Relaxed structures: NiCO3

In NiCO3, every Ni atom was replaced by Mn or Co. Each began in the structure of NiCO3, and the atoms and the lattice relaxed within its symmetry.

MnCO3 (R-3c), spin-polarized, relaxed in PBEsol (VASP):
{"group": "R-3c", "cell": {"a": 4.75, "c": 15.361}, "sites": [["C", "6a", 0, 0, 0.25], ["Mn", "6b", 0, 0, 0], ["O", "18e", 0, 0.2728, 0.75]]}

CoCO3 (R-3c), spin-polarized, relaxed in PBEsol (VASP):
{"group": "R-3c", "cell": {"a": 4.62, "c": 14.629}, "sites": [["C", "6a", 0, 0, 0.25], ["Co", "6b", 0, 0, 0], ["O", "18e", 0, 0.2804, 0.25]]}
